Relaxed structures: ZnSnO3

Films of ZnSnO3 with (001) faces were cut to different thicknesses. Each has the bulk's composition, and bare surfaces. Indices refer to the conventional cell of the ordered crystal (C2/m). The in-plane lattice was held at the bulk's, and all atoms relaxed.

The (001) surface of ZnSnO3 (C2/m), 6.0 Å film, relaxed in PBE (VASP):
10
Lattice="3.2767 -0.0008 0 -1.6392 6.5222 0 0 0 17.6972" pbc="T T F"
O 0 2.188 6.466
O -0.002 6.152 7.224
Sn 1.638 1.693 7.523
Zn 1.636 5.214 7.466
O 1.638 3.619 8.595
O -0.001 1.388 9.102
Sn -0.001 3.314 10.174
Zn 1.638 6.315 10.231
O -0.001 5.378 10.473
O 1.637 2.819 11.232

The (001) surface of ZnSnO3 (C2/m), 12.0 Å film, relaxed in PBE (VASP):
20
Lattice="3.2767 -0.0008 0 -1.6392 6.5222 0 0 0 23.6834" pbc="T T F"
O -0.003 2.212 6.474
O -0.004 6.201 7.194
Sn 1.635 1.712 7.514
Zn 1.633 5.321 7.562
O 1.636 3.64 8.566
O -0.002 1.473 9.155
Sn -0.002 3.419 10.036
O -0.002 5.438 10.207
Zn 1.637 6.472 10.511
O 1.636 3.015 11.245
O 0 0.479 12.439
Zn 1.637 3.543 13.172
O -0.001 4.577 13.476
Sn 1.638 0.075 13.647
O 1.639 2.021 14.528
O 1.638 6.375 15.117
Zn 1.64 4.694 16.121
Sn 0.001 1.782 16.17
O 0.001 3.815 16.49
O 1.639 1.281 17.21

The (001) surface of ZnSnO3 (C2/m), 18.0 Å film, relaxed in PBE (VASP):
30
Lattice="3.2767 -0.0008 0 -1.6392 6.5222 0 0 0 29.6696" pbc="T T F"
O -0.002 2.201 6.479
O -0.002 6.19 7.192
Sn 1.637 1.7 7.519
Zn 1.636 5.312 7.558
O 1.636 3.634 8.565
O -0.002 1.463 9.161
Sn -0.002 3.415 10.033
O -0.002 5.436 10.21
Zn 1.636 6.469 10.531
O 1.636 2.995 11.236
O -0.001 0.484 12.468
Zn 1.635 3.588 13.142
O -0.003 4.593 13.382
Sn 1.637 0.053 13.666
O 1.637 2.046 14.497
O 1.636 6.455 15.172
Sn -0.001 1.926 16.003
O -0.001 3.908 16.288
Zn 1.638 4.913 16.527
O 1.637 1.495 17.202
O 1.637 5.506 18.434
Zn 1.637 2.032 19.139
O -0.001 3.065 19.46
Sn -0.001 5.087 19.637
O 1.638 0.516 20.509
O 1.637 4.867 21.104
Zn 1.637 3.189 22.111
Sn -0.001 0.28 22.15
O -0.002 2.311 22.478
O -0.002 6.301 23.19
